Relaxed structures from a DFT study of Rh on Si's site in Si3N4 (P63/m)

They can include metastable forms and reference structures, such as a clean host or a free molecule. Learned potentials proposed many of the starting structures, and made any amorphous part.

A periodic cell (N48RhSi35, charge -5), relaxed in r2SCAN:
84
Lattice="3.8028 -6.5866 5.8122 -7.6055 0 5.8122 -3.8028 -6.5866 -5.8122" pbc="T T T"
N -2.787 -8.703 -2.164
N -6.198 -6.395 -2.177
N -2.46 -4.647 -2.08
N -8.742 -6.795 -0.897
N -1.166 -10.921 -0.845
Si -3.581 -9.26 -0.714
N -5.188 -8.553 -0.72
N -1.418 -6.786 -0.661
Si -6.279 -5.414 -0.734
Si -1.593 -5.076 -0.698
N -4.849 -4.399 -0.685
N -1.353 -1.932 -0.728
N -7.644 -8.698 0.72
N -2.823 -8.724 0.742
Si -6.058 -8.083 0.734
Si -9.119 -7.408 0.737
N -6.181 -6.353 0.735
N -10.142 -5.92 0.725
Si -4.026 -3.922 0.733
N -3.785 -2.2 0.714
Si -2.199 -1.483 0.724
N 0.022 -8.611 0.791
Si -1.372 -7.76 0.766
N -2.422 -4.6 0.768
Si -9.362 -5.058 2.124
Si -2.397 -11.975 2.194
N -3.853 -10.993 2.162
Si -3.596 -9.286 2.182
N -5.179 -8.536 2.185
N -1.461 -6.771 2.213
Si -6.31 -5.415 2.188
Si 1.417 -5.399 2.183
Si -1.579 -5.056 2.201
N -7.662 -4.36 2.185
N -4.849 -4.412 2.186
N 0.006 -4.359 2.196
Si -7.402 -2.67 2.189
Si 0.249 -2.633 2.178
N -1.357 -1.952 2.175
N -1.151 -10.921 2.324
N -8.733 -6.773 2.371
N -3.762 -2.239 3.545
N -6.289 -11.304 3.558
Si -0.225 -10.507 3.613
N -2.794 -8.757 3.635
Si 1.589 -8.072 3.627
Si -1.38 -7.754 3.629
N 1.34 -6.367 3.625
N -2.441 -4.628 3.641
Si -4.021 -3.922 3.62
N -6.548 -2.183 3.634
Si -2.202 -1.509 3.633
Si -5.119 -1.171 3.588
Si -7.813 -10.508 3.701
N -7.542 -8.798 3.692
N 0.011 -8.767 3.684
Si -5.992 -8.073 3.655
Si -8.906 -7.751 3.703
N -6.162 -6.342 3.653
N -3.856 -10.963 5.086
Si -3.607 -9.271 5.088
N -5.09 -8.413 5.077
N -1.438 -6.794 5.08
Si -6.203 -5.409 5.112
Si 1.39 -5.382 5.079
Si -1.622 -5.065 5.098
N -7.602 -4.369 5.117
N -4.826 -4.355 5.078
N -0.052 -4.383 5.096
Si -7.366 -2.645 5.1
Si -5.555 -11.661 5.153
N -2.766 -8.786 6.538
Si -1.376 -7.765 6.51
N 1.378 -6.363 6.538
N -6.123 -6.329 6.549
N -2.474 -4.612 6.524
Si -4.042 -3.804 6.547
N -6.56 -2.142 6.543
Rh -7.071 -10.604 6.562
Si -6.011 -8.153 6.554
N -1.402 -6.825 7.931
N -5.092 -8.414 8.033
Si -1.628 -5.101 7.974
N -4.833 -4.337 7.978

A periodic cell (N48RhSi35, charge -4, atomic moments summing to 0.8 μB), relaxed in r2SCAN:
84
Lattice="3.8028 -6.5866 5.8122 -7.6055 0 5.8122 -3.8028 -6.5866 -5.8122" pbc="T T T"
N -2.792 -8.716 -2.177
N -6.167 -6.387 -2.22
N -2.319 -4.551 -2.118
N -1.137 -11.002 -0.885
N -8.965 -6.8 -0.75
Si -6.144 -5.404 -0.786
Si -3.572 -9.258 -0.71
N -5.18 -8.569 -0.745
N -1.377 -6.786 -0.711
Si -1.541 -5.066 -0.707
N -4.701 -4.484 -0.734
N -1.343 -1.959 -0.723
N -7.583 -8.764 0.708
N -2.825 -8.684 0.714
Si -5.955 -8.119 0.749
Si -1.357 -7.773 0.749
Si -8.951 -7.702 0.734
N -6.165 -6.38 0.702
Si -3.96 -3.946 0.693
N -3.791 -2.223 0.745
Si -2.213 -1.507 0.713
N -0.02 -8.746 0.823
N -2.36 -4.596 0.751
Rh -0.356 -10.926 1.272
Si -2.43 -11.935 2.14
N -3.949 -11.056 2.057
Si -3.362 -9.42 2.237
N -5.135 -8.61 2.182
N -8.978 -6.789 2.205
N -1.407 -6.772 2.202
Si -6.19 -5.442 2.165
Si 1.417 -5.433 2.168
Si -1.554 -5.069 2.197
Si -9.195 -5.037 2.188
N -7.541 -4.394 2.224
N -4.774 -4.432 2.158
N 0.032 -4.377 2.187
Si -7.388 -2.687 2.194
Si 0.234 -2.657 2.187
N -1.363 -1.977 2.162
N -1.815 -10.406 2.662
Si -0.217 -10.478 3.471
N -6.246 -11.234 3.627
N -7.588 -8.785 3.614
Si -5.976 -8.147 3.614
Si 1.582 -8.113 3.632
N -6.146 -6.398 3.623
N 1.375 -6.404 3.588
N -2.413 -4.614 3.637
Si -3.99 -3.912 3.607
N -6.567 -2.188 3.649
N -3.786 -2.199 3.606
Si -2.193 -1.506 3.618
Si -5.171 -1.165 3.63
Si -7.835 -10.511 3.666
N 0.006 -8.746 3.727
N -2.914 -8.508 3.721
Si -8.956 -7.741 3.654
Si -1.381 -7.724 3.662
N -3.724 -10.948 5.002
Si 1.377 -5.417 5.045
N -4.818 -4.38 5.048
Si -5.334 -11.636 5.064
Si -3.613 -9.216 5.099
N -5.216 -8.588 5.112
N -1.385 -6.773 5.124
Si -6.184 -5.451 5.079
Si -1.594 -5.062 5.103
N -7.548 -4.394 5.132
N -0.03 -4.379 5.064
Si -7.374 -2.676 5.1
N -6 -11.208 6.506
Si -1.365 -7.761 6.541
N -6.128 -6.383 6.527
N 1.325 -6.407 6.494
N -2.503 -4.664 6.511
Si -4.028 -3.885 6.516
N -6.558 -2.152 6.545
N -2.779 -8.769 6.556
Si -6.078 -8.165 6.562
N -5.154 -8.557 8.009
N -1.464 -6.831 7.992
Si -1.677 -5.102 7.971
N -4.815 -4.382 7.951

A periodic cell (N96RhSi71, charge -1, atomic moments summing to 1.7 μB), relaxed in r2SCAN:
168
Lattice="0 13.1731 0 11.4083 6.5866 0 -3.8028 6.5866 -11.6244" pbc="T T T"
N 7.686 17.878 -10.954
N -2.396 8.612 -10.887
N 1.027 10.973 -10.901
N 3.791 10.965 -10.897
Si 5.38 11.65 -10.902
Si -2.118 11.744 -10.91
Si 2.414 12.007 -10.902
N 5.147 13.355 -10.906
N -2.283 13.467 -10.906
N 1.342 15.129 -10.905
Si -0.22 15.872 -10.904
N 4.95 17.464 -10.895
N -2.789 17.604 -10.899
N 0.004 17.584 -10.902
Si 1.603 18.242 -10.897
Si -1.384 18.632 -10.898
Si 6.223 18.693 -10.908
N 1.4 19.962 -10.892
N 5.183 21.756 -10.894
Si 3.584 22.426 -10.892
Rh 7.177 16.024 -10.846
N -1.337 11.237 -9.45
Si 2.182 14.676 -9.455
N 3.768 15.34 -9.456
N 2.464 17.794 -9.457
N -1.414 6.393 -9.438
Si -1.619 8.131 -9.446
N 0.001 8.777 -9.428
Si 0.218 10.486 -9.444
N 6.218 11.206 -9.438
N 2.365 12.951 -9.447
Si 5.125 14.256 -9.408
Si -2.407 14.36 -9.445
N -1.024 15.395 -9.443
Si 4.036 17.037 -9.44
N 6.127 19.581 -9.43
Si 1.37 20.908 -9.439
Si 6.011 21.305 -9.437
N 2.787 21.909 -9.442
N 7.606 21.971 -9.444
Si 7.811 23.691 -9.445
N 6.536 15.104 -9.189
Si -1.379 5.442 -7.993
N -2.397 8.583 -7.96
Si 3.582 9.24 -7.989
N 3.784 10.946 -7.992
N 1.023 10.979 -7.987
Si -2.224 11.641 -8.019
Si 5.37 11.621 -7.974
Si 2.418 12.005 -7.99
N -2.413 13.375 -8.014
N 1.368 15.138 -7.998
Si -0.204 15.865 -8.002
N 7.59 17.536 -8.008
N 0.012 17.578 -7.997
N 4.823 17.56 -7.991
Si 1.611 18.238 -7.998
Si 6.217 18.59 -7.999
N 1.414 19.958 -7.987
N 5.181 21.746 -7.982
N 8.623 24.178 -7.989
N 5.08 13.31 -7.938
Si 7.391 15.79 -7.942
N -1.384 11.2 -6.556
N -1.022 15.346 -6.57
Si 8.987 20.906 -6.558
N -1.405 6.38 -6.533
Si 1.381 7.733 -6.534
Si -1.581 8.106 -6.527
N 2.787 8.741 -6.534
N 0.01 8.778 -6.522
Si 0.203 10.496 -6.542
Si 7.818 10.495 -6.538
N 6.228 11.186 -6.528
N 2.372 12.957 -6.539
Si 5.177 14.306 -6.526
Si 2.212 14.683 -6.55
N 6.591 15.311 -6.471
N 3.802 15.358 -6.542
Si 4.014 17.07 -6.54
N 2.434 17.787 -6.54
N 6.189 19.544 -6.545
Si 6.016 21.271 -6.538
N 7.607 21.95 -6.545
N 0.001 4.383 -5.097
Si 1.592 5.06 -5.086
Si -1.379 5.426 -5.085
N 1.41 6.785 -5.081
N 5.178 8.55 -5.088
Si 3.593 9.253 -5.089
N 1.013 10.996 -5.089
N 3.798 10.969 -5.088
N 8.623 10.996 -5.086
Si 5.391 11.644 -5.076
Si 2.416 12.014 -5.085
N 5.2 13.362 -5.066
N 1.383 15.146 -5.104
N 8.993 15.145 -5.072
Si -0.208 15.836 -5.121
Si 7.4 15.831 -5.054
N 4.817 17.575 -5.089
N 7.601 17.553 -5.082
Si 9.192 18.233 -5.101
Si 6.218 18.594 -5.09
N 9.003 19.954 -5.112
N -1.013 15.325 -3.702
Si 8.987 20.903 -3.652
N 2.428 4.618 -3.633
N 6.177 6.372 -3.64
Si 1.381 7.738 -3.631
Si 6.013 8.097 -3.635
N 0.004 8.781 -3.626
N 2.782 8.765 -3.637
N 7.603 8.775 -3.642
Si 0.209 10.499 -3.635
Si 7.817 10.488 -3.635
N 6.233 11.195 -3.626
N 2.391 12.97 -3.639
N 9.993 12.965 -3.634
Si 5.182 14.318 -3.623
Si 2.212 14.697 -3.642
Si 9.821 14.692 -3.626
N 6.59 15.326 -3.612
N 3.807 15.362 -3.643
Si 4.01 17.077 -3.635
N 10.031 17.782 -3.646
Si -0.223 2.644 -2.226
N -0.009 4.384 -2.192
Si 1.585 5.063 -2.173
Si 6.22 5.421 -2.188
N 1.404 6.798 -2.173
N 5.166 8.551 -2.189
Si 3.595 9.281 -2.194
N 1.018 11.008 -2.184
N 3.814 10.993 -2.181
N 8.624 10.985 -2.186
Si 5.414 11.654 -2.166
Si 2.423 12.032 -2.178
Si 10.02 12.013 -2.181
N 5.213 13.372 -2.17
N 1.391 15.17 -2.204
N 8.984 15.17 -2.185
Si 7.384 15.831 -2.166
N 7.586 17.539 -2.176
N 4.83 17.563 -2.191
Si 9.172 18.215 -2.199
N 8.905 19.909 -2.237
N 10.297 8.62 -0.973
Si 8.94 7.691 -0.771
N 9.912 13.004 -0.752
Si 4.024 3.899 -0.735
N 2.474 4.657 -0.741
N 6.165 6.366 -0.732
Si 1.396 7.779 -0.739
Si 5.982 8.089 -0.73
N 0 8.799 -0.728
N 2.781 8.812 -0.746
N 7.564 8.754 -0.726
Si 7.844 10.447 -0.735
Si 0.205 10.519 -0.729
N 6.27 11.208 -0.71
N 2.383 12.983 -0.732
Si 5.168 14.323 -0.72
Si 2.173 14.723 -0.716
Si 9.81 14.726 -0.733
N 6.585 15.326 -0.714
N 3.797 15.364 -0.738
N 10.022 17.793 -0.738

A periodic cell (N96RhSi71, charge +1), relaxed in r2SCAN:
168
Lattice="0 13.1731 0 11.4083 6.5866 0 -3.8028 6.5866 -11.6244" pbc="T T T"
N -2.413 8.595 -10.9
N 1.02 10.991 -10.902
N 3.799 10.972 -10.899
Si 5.391 11.642 -10.899
Si -2.097 11.729 -10.902
Si 2.422 12.012 -10.902
N -2.358 13.423 -10.903
N 5.183 13.368 -10.901
N 1.356 15.14 -10.904
Si -0.218 15.864 -10.907
Rh 7.228 16.008 -10.9
N 4.932 17.468 -10.898
N -2.783 17.595 -10.901
N 0.006 17.579 -10.901
N 7.629 17.784 -10.903
Si 1.599 18.245 -10.898
Si -1.382 18.616 -10.901
Si 6.153 18.715 -10.898
N 1.408 19.964 -10.895
N 5.176 21.742 -10.895
Si 3.583 22.433 -10.893
N 2.386 12.961 -9.45
Si 2.184 14.68 -9.454
N -1.018 15.368 -9.451
N 3.779 15.355 -9.454
N 2.46 17.804 -9.455
N -1.42 6.39 -9.445
Si -1.597 8.112 -9.427
N -0.003 8.779 -9.447
N 2.782 8.757 -9.441
Si 0.225 10.49 -9.444
N -1.353 11.221 -9.446
N 6.229 11.205 -9.443
Si 5.117 14.275 -9.425
Si -2.416 14.355 -9.437
Si 4.018 17.055 -9.43
N 6.142 19.579 -9.428
Si 1.381 20.91 -9.443
Si 6.01 21.317 -9.435
N 7.607 21.968 -9.447
Si 7.82 23.687 -9.446
N 6.575 15.192 -9.287
Si -1.377 5.437 -7.991
N -2.399 8.57 -7.965
Si 3.588 9.255 -7.987
N 1.022 10.99 -7.993
N 3.796 10.967 -7.995
Si 5.388 11.631 -7.983
Si -2.21 11.656 -7.996
Si 2.422 12.012 -7.994
N -2.405 13.379 -8.004
N 5.167 13.351 -7.968
N 1.373 15.144 -8.001
Si -0.206 15.858 -8.002
N 7.602 17.547 -8.026
N 0.011 17.573 -8.002
N 4.829 17.562 -7.992
Si 1.606 18.245 -7.994
Si 6.218 18.596 -7.986
N 1.416 19.966 -7.991
N 5.18 21.744 -7.983
N 8.629 24.175 -7.992
Si 7.423 15.818 -7.923
Si 2.216 14.685 -6.554
N -1.016 15.349 -6.559
N -1.401 6.378 -6.533
Si 1.391 7.739 -6.535
Si -1.571 8.101 -6.519
N 0.013 8.779 -6.532
N 2.791 8.756 -6.536
Si 0.213 10.495 -6.54
Si 7.82 10.497 -6.541
N -1.376 11.2 -6.549
N 6.233 11.196 -6.535
N 2.392 12.962 -6.545
Si 5.182 14.318 -6.524
N 6.594 15.329 -6.497
N 3.807 15.364 -6.547
Si 4.015 17.078 -6.533
N 2.436 17.79 -6.541
N 6.197 19.547 -6.543
Si 8.989 20.916 -6.548
Si 6.016 21.277 -6.535
N 7.607 21.954 -6.544
N 0.005 4.386 -5.085
Si 1.597 5.065 -5.088
Si -1.378 5.425 -5.085
N 1.414 6.788 -5.085
N 5.182 8.551 -5.084
Si 3.598 9.257 -5.087
N 1.019 10.998 -5.09
N 3.806 10.972 -5.086
N 8.629 10.992 -5.088
Si 5.397 11.648 -5.082
Si 2.424 12.013 -5.091
N 5.213 13.371 -5.075
N 1.386 15.143 -5.105
N 8.993 15.139 -5.074
Si -0.2 15.842 -5.116
Si 7.407 15.84 -5.059
N 4.823 17.581 -5.086
N 7.609 17.558 -5.091
Si 9.201 18.236 -5.093
Si 6.226 18.599 -5.087
N 9.014 19.959 -5.104
Si 2.23 14.688 -3.659
N -1.013 15.331 -3.678
Si 8.982 20.908 -3.655
N 2.428 4.614 -3.631
N 6.195 6.374 -3.636
Si 1.386 7.742 -3.637
Si 6.014 8.099 -3.634
N 0.006 8.781 -3.628
N 2.786 8.765 -3.635
N 7.606 8.777 -3.634
Si 0.214 10.499 -3.637
Si 7.818 10.491 -3.642
N 6.238 11.202 -3.629
N 2.4 12.966 -3.642
N 10.001 12.96 -3.627
Si 5.193 14.323 -3.628
Si 9.824 14.69 -3.625
N 6.594 15.34 -3.619
N 3.815 15.366 -3.642
Si 4.016 17.081 -3.635
N 10.035 17.784 -3.64
Si -0.182 2.648 -2.252
N -0.003 4.376 -2.151
Si 1.593 5.07 -2.184
Si 6.225 5.426 -2.185
N 1.399 6.793 -2.179
N 5.174 8.556 -2.184
Si 3.596 9.272 -2.189
N 1.023 11.003 -2.184
N 3.814 10.987 -2.174
N 8.631 10.973 -2.181
Si 5.409 11.658 -2.176
Si 2.426 12.024 -2.185
Si 10.019 12.008 -2.185
N 5.218 13.378 -2.173
N 1.402 15.157 -2.212
N 8.984 15.159 -2.18
Si 7.392 15.842 -2.171
N 4.827 17.576 -2.184
N 7.601 17.554 -2.178
Si 9.193 18.22 -2.191
N 8.972 19.941 -2.21
N 10.375 8.614 -0.888
Si 8.919 7.69 -0.751
Si 2.204 14.699 -0.75
Si 4.027 3.903 -0.735
N 2.449 4.635 -0.733
N 6.189 6.374 -0.73
Si 1.387 7.768 -0.745
Si 5.985 8.094 -0.73
N 0.002 8.794 -0.727
N 2.784 8.782 -0.738
N 7.58 8.768 -0.724
Si 0.214 10.514 -0.731
Si 7.822 10.468 -0.743
N 6.264 11.218 -0.715
N 2.383 12.977 -0.731
N 9.944 12.993 -0.743
Si 5.184 14.324 -0.723
Si 9.814 14.73 -0.73
N 6.585 15.344 -0.72
N 3.799 15.365 -0.728
N 10.031 17.792 -0.731

A periodic cell (N96RhSi71, charge -3), relaxed in r2SCAN:
168
Lattice="0 13.1731 0 11.4083 6.5866 0 -3.8028 6.5866 -11.6244" pbc="T T T"
N -2.176 8.601 -10.949
N 1.022 10.959 -10.901
N 3.809 10.987 -10.898
Si -2.236 11.608 -10.873
Si 5.398 11.692 -10.895
Si 2.403 11.994 -10.903
N -2.373 13.379 -10.902
N 5.227 13.416 -10.877
N 1.235 15.066 -10.935
Si -0.274 15.882 -10.917
N -2.785 17.611 -10.902
N -0.001 17.581 -10.902
N 4.771 17.635 -10.908
Si 1.631 18.211 -10.864
Si -1.371 18.643 -10.901
Si 6.221 18.569 -10.874
N 1.436 19.953 -10.899
N 5.191 21.747 -10.896
Si 3.61 22.438 -10.901
N 7.603 17.602 -10.792
Rh 7.334 15.618 -10.476
Si -1.585 8.152 -9.45
N 2.317 12.925 -9.451
Si -2.434 14.327 -9.453
Si 2.036 14.639 -9.471
N 3.557 15.3 -9.512
N -1.066 15.393 -9.452
N -1.404 6.396 -9.435
N 0.055 8.774 -9.391
Si 0.215 10.48 -9.433
N -1.344 11.223 -9.422
N 6.231 11.211 -9.448
Si 4.986 14.376 -9.42
Si 4.211 16.916 -9.394
N 2.462 17.735 -9.436
N 6.172 19.579 -9.433
Si 1.405 20.901 -9.442
Si 6.012 21.282 -9.439
N 2.813 21.924 -9.449
N 7.601 21.97 -9.446
Si 7.82 23.686 -9.447
N 5.804 15.826 -9.091
Si 7.368 15.904 -8.204
Si -1.372 5.452 -7.992
N -2.383 8.585 -7.958
Si 3.598 9.258 -7.994
N 1.025 10.98 -7.973
N 3.797 10.973 -7.999
N 8.623 11.019 -7.991
Si -2.228 11.66 -7.99
Si 5.384 11.663 -8
Si 2.41 12.005 -7.992
N -2.383 13.399 -7.992
N 5.176 13.368 -8.005
N 1.283 15.092 -7.987
Si -0.254 15.873 -7.995
N 0 17.575 -7.99
Si 1.626 18.213 -8.016
Si 6.202 18.642 -7.967
N 1.44 19.95 -7.986
N 5.189 21.753 -7.98
N 7.59 17.628 -7.93
N 4.711 17.787 -7.919
N 2.396 12.975 -6.553
Si 5.231 14.377 -6.583
Si 2.219 14.707 -6.572
N 6.65 15.337 -6.569
N 3.813 15.398 -6.587
N -1.399 6.38 -6.522
Si 1.39 7.731 -6.54
Si -1.586 8.11 -6.532
N 0.019 8.776 -6.504
N 2.794 8.756 -6.54
Si 0.203 10.491 -6.532
Si 7.815 10.519 -6.541
N -1.368 11.22 -6.532
N 6.227 11.217 -6.548
N -1.051 15.381 -6.543
Si 3.995 17.132 -6.529
N 2.383 17.759 -6.513
N 6.212 19.593 -6.505
Si 8.977 20.926 -6.538
Si 6.016 21.3 -6.525
N 7.602 21.979 -6.535
N -0.012 4.388 -5.077
Si 1.575 5.058 -5.073
Si -1.384 5.433 -5.073
N 1.415 6.788 -5.08
N 5.178 8.576 -5.073
Si 3.593 9.271 -5.09
N 1.018 11.003 -5.083
N 3.8 10.988 -5.102
N 8.608 11.019 -5.083
Si 5.39 11.678 -5.099
Si 2.418 12.029 -5.1
N 5.214 13.399 -5.114
N 1.385 15.146 -5.116
N 9.004 15.15 -5.067
Si -0.208 15.843 -5.103
Si 7.411 15.838 -5.126
N 4.811 17.607 -5.071
N 7.605 17.566 -5.066
Si 9.19 18.25 -5.088
Si 6.228 18.61 -5.08
N 9.006 19.975 -5.089
Si 5.196 14.333 -3.653
Si 2.212 14.702 -3.654
N -0.997 15.333 -3.679
N 3.811 15.37 -3.668
N 2.423 4.616 -3.623
N 6.19 6.385 -3.626
Si 1.381 7.739 -3.631
Si 6.016 8.11 -3.623
N 0.005 8.785 -3.621
N 2.776 8.77 -3.647
N 7.605 8.792 -3.63
Si 0.205 10.503 -3.633
Si 7.807 10.511 -3.627
N 6.214 11.201 -3.648
N 2.397 12.971 -3.65
N 10.004 12.965 -3.618
Si 9.824 14.687 -3.624
N 6.604 15.342 -3.647
Si 4.009 17.089 -3.63
N 10.031 17.794 -3.633
Si 9 20.924 -3.623
Si -0.222 2.653 -2.168
N 0.001 4.389 -2.191
Si 1.583 5.056 -2.162
Si 6.226 5.427 -2.179
N 1.414 6.793 -2.179
N 5.146 8.538 -2.184
Si 3.576 9.268 -2.191
N 1.011 11.008 -2.185
N 3.798 10.977 -2.208
N 8.589 11.031 -2.182
Si 5.394 11.647 -2.181
Si 2.421 12.021 -2.194
Si 10.026 12.001 -2.158
N 5.237 13.372 -2.199
N 8.991 15.141 -2.175
N 1.398 15.153 -2.211
Si 7.403 15.833 -2.19
N 7.597 17.546 -2.176
N 4.821 17.588 -2.183
Si 9.179 18.243 -2.184
N 8.927 19.935 -2.202
N 10.257 8.768 -0.923
Si 8.974 7.777 -0.756
N 2.73 8.809 -0.754
N 2.419 12.962 -0.758
Si 2.258 14.703 -0.762
N 3.869 15.357 -0.808
Si 4.01 3.895 -0.732
N 2.442 4.627 -0.721
N 6.178 6.366 -0.722
Si 1.368 7.738 -0.725
Si 5.971 8.094 -0.719
N -0.008 8.792 -0.723
N 7.542 8.773 -0.718
Si 0.206 10.512 -0.726
Si 7.814 10.486 -0.709
N 6.208 11.179 -0.735
N 10.006 12.964 -0.714
Si 5.217 14.312 -0.735
Si 9.818 14.679 -0.718
N 6.622 15.33 -0.727
N 10.031 17.812 -0.728

A periodic cell (N96RhSi71, charge -2, atomic moments summing to 2.6 μB), relaxed in r2SCAN:
168
Lattice="0 13.1731 0 11.4083 6.5866 0 -3.8028 6.5866 -11.6244" pbc="T T T"
N -2.283 8.514 -10.9
N 1.026 10.979 -10.901
N 3.794 10.975 -10.898
Si -2.168 11.74 -10.9
Si 5.38 11.673 -10.903
Si 2.413 12.013 -10.903
N 5.144 13.375 -10.904
N -2.257 13.48 -10.907
N 1.332 15.128 -10.907
Si -0.225 15.876 -10.906
Rh 7.21 15.97 -10.904
N -2.793 17.617 -10.901
N -0.003 17.584 -10.904
N 4.811 17.604 -10.901
N 7.647 17.916 -10.889
Si 1.59 18.246 -10.897
Si -1.382 18.638 -10.9
Si 6.192 18.69 -10.896
N 1.412 19.97 -10.893
N 5.195 21.77 -10.894
Si 3.598 22.435 -10.891
Si -1.582 8.112 -9.457
Si 2.18 14.686 -9.46
N 3.753 15.363 -9.464
N -1.382 6.374 -9.423
N 0.032 8.783 -9.4
Si 0.213 10.492 -9.444
N -1.343 11.237 -9.449
N 6.219 11.221 -9.442
N 2.363 12.959 -9.45
Si 5.131 14.301 -9.411
Si -2.405 14.366 -9.45
N -1.027 15.408 -9.441
Si 4.013 17.068 -9.45
N 2.425 17.788 -9.446
N 6.105 19.601 -9.414
Si 1.388 20.914 -9.436
Si 6.013 21.313 -9.432
N 2.806 21.911 -9.442
N 7.609 21.981 -9.443
Si 7.809 23.702 -9.447
N 6.482 15.196 -9.161
Si -1.377 5.437 -7.984
N -2.393 8.578 -7.972
Si 3.587 9.251 -7.988
N 1.022 10.992 -7.988
N 3.782 10.957 -7.995
N 8.619 11.011 -7.987
Si -2.228 11.649 -8.019
Si 5.367 11.639 -7.981
Si 2.417 12.016 -7.994
N -2.411 13.385 -8.015
N 1.367 15.138 -7.998
Si -0.203 15.866 -8.001
N 0.008 17.574 -7.976
N 4.804 17.589 -7.994
N 7.59 17.554 -7.977
Si 1.601 18.239 -7.989
Si 6.212 18.601 -8
N 1.423 19.961 -7.982
N 5.188 21.768 -7.975
N 5.079 13.324 -7.946
Si 7.395 15.808 -7.948
N -1.382 11.209 -6.554
Si 2.222 14.693 -6.554
N -1.021 15.347 -6.571
Si 8.986 20.911 -6.558
N -1.403 6.383 -6.528
Si 1.381 7.737 -6.533
Si -1.585 8.111 -6.534
N 2.788 8.748 -6.535
N 0.01 8.782 -6.517
Si 0.202 10.501 -6.545
Si 7.815 10.504 -6.537
N 6.227 11.198 -6.534
N 2.375 12.966 -6.542
Si 5.191 14.32 -6.537
N 6.605 15.318 -6.463
N 3.811 15.368 -6.549
Si 4.015 17.081 -6.543
N 2.43 17.787 -6.532
N 6.188 19.554 -6.539
Si 6.018 21.279 -6.537
N 7.608 21.959 -6.541
N 0 4.385 -5.093
Si 1.591 5.062 -5.08
Si -1.378 5.431 -5.081
N 1.411 6.788 -5.08
N 5.18 8.56 -5.086
Si 3.594 9.258 -5.091
N 1.014 11 -5.092
N 3.798 10.974 -5.098
N 8.621 11.005 -5.085
Si 5.39 11.654 -5.083
Si 2.417 12.019 -5.093
N 5.205 13.371 -5.073
N 1.389 15.152 -5.11
N 8.999 15.151 -5.07
Si -0.204 15.837 -5.126
Si 7.407 15.837 -5.051
N 4.817 17.584 -5.088
N 7.602 17.56 -5.073
Si 9.192 18.241 -5.101
Si 6.219 18.601 -5.09
N 9 19.961 -5.112
N -1.003 15.325 -3.712
N 3.814 15.367 -3.654
N 2.427 4.621 -3.628
N 6.177 6.38 -3.641
Si 1.382 7.739 -3.629
Si 6.017 8.104 -3.635
N 0.008 8.786 -3.627
N 2.782 8.764 -3.642
N 7.605 8.784 -3.641
Si 0.208 10.504 -3.639
Si 7.816 10.498 -3.632
N 6.228 11.196 -3.635
N 2.396 12.972 -3.648
N 9.996 12.967 -3.629
Si 5.188 14.324 -3.629
Si 2.217 14.701 -3.646
Si 9.827 14.693 -3.625
N 6.596 15.331 -3.609
Si 4.011 17.084 -3.633
N 10.031 17.79 -3.646
Si 8.992 20.912 -3.648
Si -0.21 2.637 -2.227
N -0.011 4.383 -2.193
Si 1.58 5.062 -2.164
Si 6.22 5.429 -2.188
N 1.408 6.801 -2.172
N 5.164 8.55 -2.191
Si 3.596 9.28 -2.199
N 1.014 11.012 -2.189
N 3.81 10.987 -2.209
N 8.607 11.007 -2.182
Si 5.401 11.656 -2.179
Si 2.425 12.025 -2.193
Si 10.018 12.015 -2.17
N 5.224 13.375 -2.178
N 1.408 15.162 -2.204
N 8.994 15.181 -2.187
Si 7.393 15.835 -2.165
N 7.583 17.543 -2.175
N 4.824 17.581 -2.189
Si 9.167 18.226 -2.2
N 8.88 19.913 -2.241
N 10.274 8.619 -1.02
Si 8.931 7.713 -0.774
N 2.779 8.823 -0.752
N 2.42 12.961 -0.753
N 9.912 13.013 -0.754
N 3.836 15.37 -0.773
Si 4.015 3.906 -0.734
N 2.457 4.651 -0.73
N 6.166 6.374 -0.733
Si 1.399 7.782 -0.735
Si 5.981 8.099 -0.728
N 0.004 8.809 -0.729
N 7.554 8.776 -0.723
Si 0.203 10.529 -0.73
Si 7.815 10.481 -0.727
N 6.226 11.201 -0.725
Si 5.191 14.327 -0.727
Si 2.221 14.7 -0.719
Si 9.818 14.727 -0.732
N 6.609 15.324 -0.713
N 10.022 17.809 -0.74
